MgNiSn2 (Cmmm)

The starting structure is a calculated one from the Alexandria database (agm005678390).

Method
r2SCAN: meta-GGA DFT (our DFT code), gave the structure
HSE06: hybrid DFT (our DFT code), at the r2SCAN geometry
PBEsol: plane-wave DFT (our DFT code), relaxed for itself
MACE-MPA-0: machine-learned potential, relaxed for itself

Computing times, on virtual CPUs of a shared AMD EPYC server
Method | k-points | One run
r2SCAN (our DFT code) | 9×9×13 | 81 s on 1 CPU
r2SCAN (VASP) | 9×9×13 | not given
PBEsol (our DFT code) | 9×9×13 | 55 s on 1 CPU
r2SCAN+rVV10 (our DFT code) | 9×9×13 | 2.5 min on 1 CPU
HSE06 (our DFT code) | 9×9×12 | 1.8 min on 8 CPUs
HSE12s (our DFT code) | 9×9×12 | 1.8 min on 8 CPUs
MACE-MPA-0 | n/a | under 1 s on 1 CPU
PBEsol+DMFT (w2dynamics) | 12×8×8 | not given
One run is the wall time to compute the 4-atom cell from scratch, at fixed geometry with those k-points, plus any analysis of its bands, orbitals and charges, which differs between methods. DMFT's k-points and times are for primitive cells, which can have fewer atoms, and one run covers its bands and all the iterations of its loop.

The properties listed below are for a state with no moment on Ni. The Fermi velocity is from interpolated bands, which at times puts it 10 to 20% too low. HSE06 tends to make a metal's bands too wide and its moments too large, so a GGA is often nearer to measurement. The density of states is a broadened average over interpolated bands, and can be 20% or more from the value at the Fermi level itself.

Properties
Formation energy (eV/atom): r2SCAN gives −0.120, PBEsol gives −0.187, MACE-MPA-0 gives −0.157
Volume per atom (Å³): r2SCAN gives 21.12, PBEsol gives 20.82, MACE-MPA-0 gives 21.67
Bulk modulus (GPa): PBEsol gives 71, MACE-MPA-0 gives 59
Density of states at E_F (states/eV per atom): r2SCAN gives 0.31, HSE06 gives 0.28, PBEsol gives 0.33
Shear modulus (GPa): PBEsol gives 37, MACE-MPA-0 gives 27
Debye temperature from elasticity (K): PBEsol gives 291, MACE-MPA-0 gives 252
Highest phonon at Γ (cm⁻¹): PBEsol gives 250, MACE-MPA-0 gives 251
Mean Fermi velocity (10⁵ m/s): r2SCAN gives 7.5, HSE06 gives 8.4, PBEsol gives 7.2

It has no band gap in r2SCAN, and the states at the Fermi level are mainly Sn p and Ni d. It has none in HSE06 or HSE12s either. Dynamical mean-field theory (PBEsol+DMFT in w2dynamics; U = 8.5 eV and J = 0.93 eV on Ni d) describes the paramagnet at 600 K. Such results depend on U and J. The paramagnet is a Fermi liquid. It has a mass enhancement of 1.1 and no large unscreened d moment.

Stability
At 0 K, PBEsol finds no imaginary vibration at the zone centre, though MACE-MPA-0 finds a vibration that is very soft or unstable.

Structure
{"space_group": "Cmmm (No. 65)", "abc_angstrom": [4.6, 11.934, 3.078], "angles": [90, 90, 90], "sites": [["Mg", "2c", 0, 0.5, 0.5], ["Ni", "2a", 0, 0, 0], ["Sn", "4j", 0, 0.1734, 0.5]]}